Relaxed structures: NaAu2CdGe2

Films of NaAu2CdGe2 with (100) faces were cut to different thicknesses. Each has the bulk's composition, and bare surfaces. Indices refer to the conventional cell of the ordered crystal (Imm2). The in-plane lattice was held at the bulk's, and all atoms relaxed.

The (100) surface of NaAu2CdGe2 (Imm2), 4.3 Å film, relaxed in PBE (GPAW):
12
Lattice="7.1549 0 0 0 8.1873 0 0 0 15.1463" pbc="T T F"
Cd 3.577 7.721 5.748
Na 0 2.979 6.188
Ge 1.257 6.33 6.266
Ge 5.897 6.33 6.266
Au 1.397 0.429 7.4
Au 5.758 0.429 7.4
Au 2.181 4.522 7.747
Au 4.974 4.522 7.747
Ge 2.32 2.236 8.88
Ge 4.835 2.236 8.88
Na 3.577 7.072 8.959
Cd 0 3.627 9.398

The (100) surface of NaAu2CdGe2 (Imm2), 6.4 Å film, relaxed in PBE (GPAW):
18
Lattice="7.1549 0 0 0 8.1873 0 0 0 17.2927" pbc="T T F"
Ge 1.273 6.751 6.158
Ge 5.882 6.751 6.158
Na 0 1.658 6.426
Cd 3.577 0.111 6.606
Au 1.594 4.276 6.869
Au 5.561 4.276 6.869
Au 1.539 0.063 8.646
Au 5.616 0.063 8.646
Ge 2.274 2.572 8.646
Ge 4.881 2.572 8.646
Na 3.577 5.681 8.646
Cd 0 5.866 8.646
Au 1.594 4.276 10.424
Au 5.561 4.276 10.424
Cd 3.577 0.111 10.686
Na 0 1.658 10.866
Ge 1.273 6.751 11.135
Ge 5.882 6.751 11.135

The (100) surface of NaAu2CdGe2 (Imm2), 8.6 Å film, relaxed in PBE (GPAW):
24
Lattice="7.1549 0 0 0 8.1873 0 0 0 19.439" pbc="T T F"
Ge 1.292 6.786 6.333
Ge 5.863 6.786 6.333
Na 0 1.837 6.476
Cd 3.577 0.243 6.686
Au 2.07 4.408 6.818
Au 5.085 4.408 6.818
Ge 2.291 2.494 8.504
Ge 4.864 2.494 8.504
Cd 0 5.093 8.676
Au 1.499 8.087 8.718
Au 5.656 8.087 8.718
Na 3.577 5.9 8.89
Na 0 1.807 10.549
Au 2.078 3.993 10.721
Au 5.077 3.993 10.721
Cd 3.577 0.999 10.763
Ge 1.287 6.587 10.935
Ge 5.868 6.587 10.935
Au 1.507 0.315 12.621
Au 5.648 0.315 12.621
Cd 0 4.336 12.753
Na 3.577 5.93 12.963
Ge 2.285 2.692 13.106
Ge 4.869 2.692 13.106
